Relaxed structures: TiH2

The crystal structure of TiH2 was changed from fluorite to I4/mmm or rutile. The composition was held, and the atoms and the lattice relaxed within each structure's symmetry.

TiH2 (P42/mnm), unstable to distortion according to a learned potential, relaxed in PBE (GPAW):
{"group": "P4_2/mnm", "cell": {"a": 3.981, "c": 3.084}, "sites": [["H", "4f", 0.177, 0.823, 0.5], ["Ti", "2a", 0, 0, 0]]}
